Relaxed structures: TiZr2S6

A uniaxial stress strained a sheet of TiZr2S6 in its plane, at right angles to a shortest lattice vector. Positive strain is tensile. The atoms and the rest of the lattice relaxed, so that the only stress is the imposed one.

A sheet of TiZr2S6, -2.4% uniaxial strain in its plane, at right angles to a shortest lattice vector, relaxed in PBEsol (ABINIT):
9
Lattice="8.9953 -1.7863 0 0 3.5725 0 0 0 16.0042" pbc="T T F"
S 4.986 0 6.502
S 1.926 1.786 6.573
S 8.122 1.786 6.578
Zr 2.955 0 8.046
Ti 0 1.786 8.002
Zr 6.04 1.786 7.958
S 0.874 0 9.426
S 7.07 0 9.431
S 4.009 1.786 9.502

A sheet of TiZr2S6, -1.2% uniaxial strain in its plane, at right angles to a shortest lattice vector, relaxed in PBEsol (ABINIT):
9
Lattice="9.1059 -1.7815 0 0 3.563 0 0 0 16.0042" pbc="T T F"
S 5.035 0 6.509
S 1.942 1.781 6.584
S 8.215 1.781 6.584
Ti 0 1.781 8.002
Zr 6.115 1.781 7.954
Zr 2.991 0 8.05
S 0.891 0 9.42
S 7.163 0 9.42
S 4.07 1.781 9.495

A sheet of TiZr2S6, +1.2% uniaxial strain in its plane, at right angles to a shortest lattice vector, relaxed in PBEsol (ABINIT):
9
Lattice="9.3271 -1.7735 0 0 3.5469 0 0 0 16.0042" pbc="T T F"
S 5.156 0 6.532
S 1.972 1.773 6.589
S 8.398 1.773 6.603
Zr 3.063 0 8.037
Ti 0 1.773 8.002
Zr 6.264 1.773 7.967
S 0.929 0 9.402
S 7.355 0 9.415
S 4.171 1.773 9.472

A sheet of TiZr2S6, +2.4% uniaxial strain in its plane, at right angles to a shortest lattice vector, relaxed in PBEsol (ABINIT):
9
Lattice="9.4377 -1.7699 0 0 3.5397 0 0 0 16.0042" pbc="T T F"
S 5.213 0 6.542
S 1.988 1.77 6.596
S 8.49 1.77 6.611
Zr 3.099 0 8.036
Ti 0 1.77 8.002
Zr 6.339 1.77 7.968
S 0.948 0 9.393
S 7.45 0 9.408
S 4.225 1.77 9.462

A sheet of TiZr2S6, +2.4% uniaxial strain in its plane, at right angles to a shortest lattice vector, other dimensions held, relaxed in PBEsol (ABINIT):
9
Lattice="9.4377 -1.7772 0 0 3.5544 0 0 0 16.0042" pbc="T T F"
S 5.214 0 6.545
S 1.99 1.777 6.601
S 8.492 1.777 6.614
Zr 3.099 0 8.038
Ti 0 1.777 8.002
Zr 6.339 1.777 7.966
S 0.945 0 9.39
S 7.447 0 9.403
S 4.224 1.777 9.459
